Cs2LiRhCl6 (P-3m1)

The starting structure is a calculated one, made by putting other elements into a structure from the Materials Project or the Crystallography Open Database and relaxing it with the learned potential PET-OMat.

Method
The geometry is from r2SCAN (our DFT code, 500 eV cutoff) under symmetry constraints. Single-point runs followed with the hybrid HSE06 (VASP). Values from PBEsol (our DFT code) and r2SCAN+D3(BJ)+SOC (our DFT code) follow a separate relaxation.

Computing times, on virtual CPUs of a shared AMD EPYC server
Method | k-points | One run
r2SCAN (our DFT code) | 4×4×4 | 39 s on 1 CPU
PBEsol (our DFT code) | 4×4×4 | 20 s on 1 CPU
r2SCAN+D3(BJ)+SOC (our DFT code) | 4×4×4 | 2.6 min on 2 CPUs
DD-RSH-CAM (our DFT code) | 2×2×2 | 38 s on 1 CPU
HSE06 (VASP) | 3×3×3 | not given
One run is the wall time to compute the 10-atom cell from scratch, at fixed geometry with those k-points, plus any analysis of its bands, orbitals and charges, which differs between methods. One run of DD-RSH-CAM (our DFT code) leaves out the run for its permittivity. Semilocal runs correct the energies, forces and stresses of HSE06 (VASP) for a coarse k-mesh, and a single run's time leaves them out.

The HSE06 k-mesh is coarse, which can put its gap about 0.05 eV off.

Structure
Trigonal, P-3m1 (No. 164), with a = 7.219 Å, c = 6.057 Å
Li 1a (0, 0, 0)
Cl 6i (0.1533, 0.3066, 0.272)
Rh 1b (0, 0, 1/2)
Cs 2d (2/3, 1/3, 0.254)

Properties
Property | Method and value
Band gap (eV) | r2SCAN gives 2.11, HSE06 gives 3.50, PBEsol gives 1.72, r2SCAN+D3(BJ)+SOC gives 2.06
Formation energy (eV/atom) | r2SCAN gives −1.759, PBEsol gives −1.558, r2SCAN+D3(BJ)+SOC gives −1.813
Volume per atom (Å³) | r2SCAN gives 27.34, PBEsol gives 26.37, r2SCAN+D3(BJ)+SOC gives 26.35
Mean static permittivity | r2SCAN gives 6.6, PBEsol gives 7.4
Bulk modulus (GPa) | PBEsol gives 13
Mean electronic permittivity | r2SCAN gives 3.06, PBEsol gives 3.32
Shear modulus (GPa) | PBEsol gives 7
Debye temperature from elasticity (K) | PBEsol gives 153
Highest TO phonon at Γ (cm⁻¹) | r2SCAN gives 340, PBEsol gives 345

In r2SCAN the gap is nearly direct; the valence edge is mainly Rh d and Cl p; the conduction edge is mainly Rh d and Cl p. The hybrid DD-RSH-CAM in our DFT code disagrees on the band gap, giving 5.99 eV.

Stability
At 0 K, r2SCAN finds no imaginary vibration at the zone centre.